Au3Tl2InO6 (C2/m)

This crystal was derived from CsTlO2 (R-3m) by replacing 33.3% of the Tl by In in an ordered pattern, then replacing Cs by Au.

How was it computed?
The geometry is from r2SCAN (our DFT code, 500 eV cutoff) under symmetry constraints. Values from PBEsol (our DFT code) and the machine-learned potential MACE-MPA-0 follow a separate relaxation.

Computing times, on virtual CPUs of a shared AMD EPYC server
Method | k-points | One run
r2SCAN (our DFT code) | 6×6×5 | 87 s on 1 CPU
r2SCAN (GPAW) | 6×6×5 | not given
PBEsol (our DFT code) | 6×6×5 | 44 s on 1 CPU
r2SCAN+D3(BJ)-ATM (our DFT code) | 6×6×5 | 54 s on 1 CPU
TASK (VASP) | 6×6×5 | not given
MACE-MPA-0 | n/a | under 1 s on 1 CPU
One run is the wall time to compute the 12-atom cell from scratch, at fixed geometry with those k-points, plus any analysis of its bands, orbitals and charges, which differs between methods.

The cell's proportions changed by 85% as it relaxed. The density of states is a broadened average over interpolated bands, and can be 20% or more from the value at the Fermi level itself.

What does the calculation predict?
Property | r2SCAN | PBEsol | MACE-MPA-0
Formation energy (eV/atom) | −0.719 | −0.617 | −0.743
Volume per atom (Å³) | 15.78 | 15.66 | 16.55
Bulk modulus (GPa) | n/a | 114 | 100
Density of states within 0.4 eV of E_F (states/eV per atom) | 0.24 | 0.27 | n/a
Shear modulus (GPa) | n/a | 24 | 28
Debye temperature from elasticity (K) | n/a | 204 | 221
Highest phonon at Γ (cm⁻¹) | n/a | 585 | 509

It has no band gap in r2SCAN.

What is known of its stability?
At 0 K, PBEsol finds no imaginary vibration at the zone centre.

Where are the atoms?
The crystal is monoclinic (C2/m). Its primitive cell in POSCAR format:
Au3Tl2InO6
1.0
0 5.6554 1.7721
-5.1353 -2.8277 -0.8861
0 0.0346 6.5311
O Au In Tl
6 3 1 2
Direct
0.0945 0.986 0.6737
0.4554 0.6667 0.6738
0.7752 0.3473 0.6737
0.5721 0.3473 0.3263
0.8915 0.986 0.3263
0.2113 0.6667 0.3262
0.9932 0.9864 0
0.3333 0.6667 0
0.6735 0.347 0
0.8333 0.6667 0.5
0.1666 0.3333 0.5
0.5 0 0.5